Relaxed structures: ZrMoS4

Biaxial strain was applied to a sheet of ZrMoS4 in its plane. Positive strain is tensile. Only the atoms relaxed in the strained cells.

A sheet of ZrMoS4, +0.5% biaxial strain in its plane, relaxed in PBEsol (VASP):
6
Lattice="5.8698 0 0 0 3.3168 0 0 0 16.1599" pbc="T T F"
S 1.075 1.658 6.495
S 3.8 0 6.557
Zr 0.039 0 8.08
Mo 2.929 1.658 8.08
S 3.8 0 9.602
S 1.075 1.658 9.665

A sheet of ZrMoS4, +1% biaxial strain in its plane, relaxed in PBEsol (VASP):
6
Lattice="5.899 0 0 0 3.3333 0 0 0 16.1599" pbc="T T F"
S 1.083 1.667 6.502
S 3.817 0 6.562
Zr 0.037 0 8.08
Mo 2.944 1.667 8.08
S 3.817 0 9.598
S 1.083 1.667 9.658

A sheet of ZrMoS4, +2% biaxial strain in its plane, relaxed in PBEsol (VASP):
6
Lattice="5.9574 0 0 0 3.3663 0 0 0 16.1599" pbc="T T F"
S 1.098 1.683 6.515
S 3.852 0 6.57
Zr 0.034 0 8.08
Mo 2.975 1.683 8.08
S 3.852 0 9.59
S 1.098 1.683 9.645
